Ba2MgO3 (Immm)

Ba2MgO3 was derived from Ba2SrO3 (Immm) by replacing Sr by Mg.

The geometry is from HSE06 (VASP, 520 eV cutoff) under symmetry constraints. Single-point runs followed with mBJ (VASP). Values from r2SCAN (VASP) and the machine-learned potential SevenNet-0 follow a separate relaxation.

Computing times, on virtual CPUs of a shared Intel Xeon server
Method | k-points | One run
HSE06 (VASP) | 5×5×5 | 11 min on 16 CPUs
r2SCAN (VASP) | 7×7×7 | 3.6 min on 1 CPU
mBJ (VASP) | 7×7×7 | 3.1 min on 1 CPU
mBEEF (VASP) | 7×7×7 | 3.4 min on 1 CPU
DD-r2SCANH (VASP) | 4×4×4 | 4 min on 8 CPUs
SevenNet-0 | n/a | under 1 s on 1 CPU
One run is the wall time to compute the 6-atom cell from scratch, at fixed geometry with those k-points, plus any analysis of its bands, orbitals and charges, which differs between methods. One run of DD-r2SCANH (VASP) leaves out the run for its permittivity. Semilocal runs correct the energies, forces and stresses of HSE06 (VASP) for a coarse k-mesh, and a single run's time leaves them out.

A machine-learned potential finds that this structure, once disturbed, distorts and gains at least 137 meV per atom. The HSE06 k-mesh is coarse, which can put its gap about 0.05 eV off.

data_Ba2MgO3
_symmetry_space_group_name_H-M 'Immm'
_symmetry_Int_Tables_number 71
_cell_length_a 3.465
_cell_length_b 5.216
_cell_length_c 11.243
_cell_angle_alpha 90
_cell_angle_beta 90
_cell_angle_gamma 90
loop_
_atom_site_label
_atom_site_fract_x
_atom_site_fract_y
_atom_site_fract_z
O1 0 0.5 0
O2 0.5 0 0.1281
Mg1 0 0 0
Ba1 0 0 0.3366

Ba has 6 O at 2.53 to 2.91 Å; Mg has 6 O at 2.25 to 2.61 Å.

Property | HSE06 | r2SCAN | SevenNet-0 | mBJ
Band gap (eV) | 3.41 | 2.41 | n/a | 3.34
Formation energy (eV/atom) | −2.389 | −2.579 | −2.339 | n/a
Volume per atom (Å³) | 16.94 | 16.99 | 17.63 | n/a
Harmonic-mean electron mass (m_e) | n/a | 0.520 | n/a | 0.602
Highest TO phonon at Γ (cm⁻¹) | n/a | n/a | 409 | n/a

In HSE06 the gap is indirect. In GPAW, PBEsol gives a volume per atom of 16.98 Å³ (while in VASP it gives 16.64 Å³).

At 0 K, PBEsol in the program VASP finds it unstable, with imaginary vibration at the zone centre (down to 219i cm⁻¹).